Relaxed structures: TaP

In TaP, every Ta atom was replaced by Nb, Mo or W. Each began in the structure of TaP, and the atoms and the lattice relaxed within its symmetry.

TaP (I41md), relaxed in LDA (VASP):
{"group": "I4_1md", "cell": {"a": 3.297, "c": 11.243}, "sites": [["P", "4a", 0, 0, 0.8334], ["Ta", "4a", 0, 0, 0.2506]]}

MoP (I41md), relaxed in LDA (VASP):
{"group": "I4_1md", "cell": {"a": 3.182, "c": 11.09}, "sites": [["Mo", "4a", 0, 0, 0.2508], ["P", "4a", 0, 0, 0.8332]]}

WP (I41md), relaxed in LDA (VASP):
{"group": "I4_1md", "cell": {"a": 3.199, "c": 11.073}, "sites": [["P", "4a", 0, 0, 0.8333], ["W", "4a", 0, 0, 0.2507]]}

WP (I41md), held on the lattice of TaP, relaxed in LDA (VASP):
{"group": "I4_1md", "cell": {"a": 3.297, "c": 11.251}, "sites": [["P", "4a", 0, 0, 0.833], ["W", "4a", 0, 0, 0.251]]}
